Relaxed structures: PtCuAl4

Films of PtCuAl4 with (101) faces were cut to different thicknesses. Each has the bulk's composition, and bare surfaces. Indices refer to the conventional cell of the ordered crystal (P4/mmm). On the cubic axes of the simpler crystal in which Cu and Pt aren't told apart, (101) is of the type {111}. The in-plane lattice was held at the bulk's, and all atoms relaxed.

PtCuAl4 (P4/mmm), relaxed in PBEsol (VASP):
{"group": "P4/mmm", "cell": {"a": 4.115, "c": 5.825}, "sites": [["Al", "4i", 0, 0.5, 0.2558], ["Cu", "1d", 0.5, 0.5, 0.5], ["Pt", "1a", 0, 0, 0]]}

PtCuAl4 (P4/mmm), relaxed in PBE (CP2K):
{"group": "P4/mmm", "cell": {"a": 4.158, "c": 5.879}, "sites": [["Al", "4i", 0, 0.5, 0.2546], ["Cu", "1d", 0.5, 0.5, 0.5], ["Pt", "1a", 0, 0, 0]]}

The (101) surface of PtCuAl4 (P4/mmm), 6.7 Å film, relaxed in PBEsol (VASP):
12
Lattice="7.1314 0 0 0 4.1145 0 0 0 18.0802" pbc="T T F"
Al 6.61 0 6.622
Cu 0.835 2.057 7.052
Al 3.41 2.057 7.063
Al 1.909 0 7.798
Pt 4.488 0 7.877
Al 5.902 2.057 8.408
Al 1.239 2.057 9.673
Pt 2.652 0 10.203
Al 5.232 0 10.282
Al 3.73 2.057 11.017
Cu 6.305 2.057 11.029
Al 0.53 0 11.458

The (101) surface of PtCuAl4 (P4/mmm), 6.7 Å film, relaxed in PBE (CP2K):
12
Lattice="7.201 0 0 0 4.1579 0 0 0 18.0802" pbc="T T F"
Al 6.685 0 6.601
Cu 0.845 2.079 7.026
Al 3.453 2.079 7.052
Al 1.947 0 7.785
Pt 4.547 0 7.862
Al 5.961 2.079 8.404
Al 1.249 2.079 9.676
Pt 2.663 0 10.218
Al 5.263 0 10.295
Al 3.757 2.079 11.028
Cu 6.365 2.079 11.054
Al 0.525 0 11.48

The (101) surface of PtCuAl4 (P4/mmm), 10.1 Å film, relaxed in PBEsol (VASP):
18
Lattice="7.1314 0 0 0 4.1145 0 0 0 21.441" pbc="T T F"
Al 0.034 0 6.774
Al 3.575 2.057 6.796
Pt 4.778 0 7.44
Cu 1.204 2.057 7.38
Al 2.355 0 8.168
Al 6.01 2.057 8.213
Al 4.79 0 9.927
Al 1.159 2.057 9.874
Pt 2.383 0 10.72
Cu 5.949 2.057 10.72
Al 7.108 0 11.514
Al 3.607 2.057 11.567
Al 5.888 2.057 13.228
Al 2.411 0 13.273
Pt 7.119 0 14.001
Cu 3.562 2.057 14.061
Al 1.191 2.057 14.645
Al 4.732 0 14.667

The (101) surface of PtCuAl4 (P4/mmm), 10.1 Å film, relaxed in PBE (CP2K):
18
Lattice="7.201 0 0 0 4.1579 0 0 0 21.441" pbc="T T F"
Al 0.052 0 6.738
Al 3.651 2.079 6.769
Cu 1.248 2.079 7.33
Pt 4.851 0 7.422
Al 2.403 0 8.14
Al 6.096 2.079 8.184
Al 4.834 0 9.927
Al 1.182 2.079 9.865
Pt 2.406 0 10.72
Cu 6.007 2.079 10.72
Al 7.18 0 11.514
Al 3.631 2.079 11.576
Al 2.409 0 13.301
Al 5.918 2.079 13.257
Pt 7.163 0 14.019
Cu 3.564 2.079 14.111
Al 4.761 0 14.703
Al 1.162 2.079 14.672

The (101) surface of PtCuAl4 (P4/mmm), 13.4 Å film, relaxed in PBEsol (VASP):
24
Lattice="7.1314 0 0 0 4.1145 0 0 0 24.8018" pbc="T T F"
Al 0.029 0 6.728
Al 3.557 2.057 6.73
Pt 4.766 0 7.389
Cu 1.188 2.057 7.364
Al 2.351 0 8.174
Al 5.987 2.057 8.229
Al 4.794 0 9.9
Al 1.163 2.057 9.874
Pt 2.385 0 10.72
Cu 5.951 2.057 10.739
Al 7.104 0 11.533
Al 3.605 2.057 11.56
Al 5.918 2.057 13.242
Al 2.419 0 13.268
Pt 0.007 0 14.081
Cu 3.572 2.057 14.063
Al 4.729 0 14.902
Al 1.229 2.057 14.927
Al 0.041 0 16.627
Al 3.537 2.057 16.573
Pt 4.757 0 17.412
Cu 1.204 2.057 17.438
Al 2.363 0 18.074
Al 5.967 2.057 18.072

The (101) surface of PtCuAl4 (P4/mmm), 13.4 Å film, relaxed in PBE (CP2K):
24
Lattice="7.201 0 0 0 4.1579 0 0 0 24.8018" pbc="T T F"
Al 0.018 0 6.667
Al 3.611 2.079 6.68
Cu 1.203 2.079 7.284
Pt 4.815 0 7.352
Al 2.375 0 8.121
Al 6.05 2.079 8.184
Al 1.176 2.079 9.844
Al 4.837 0 9.879
Pt 2.403 0 10.694
Cu 6.009 2.079 10.722
Al 7.178 0 11.533
Al 3.631 2.079 11.547
Al 2.439 0 13.269
Al 5.985 2.079 13.255
Pt 0.012 0 14.108
Cu 3.607 2.079 14.08
Al 4.78 0 14.923
Al 1.239 2.079 14.958
Al 3.567 2.079 16.617
Al 0.04 0 16.68
Pt 4.801 0 17.45
Cu 1.212 2.079 17.518
Al 2.398 0 18.135
Al 6.005 2.079 18.122
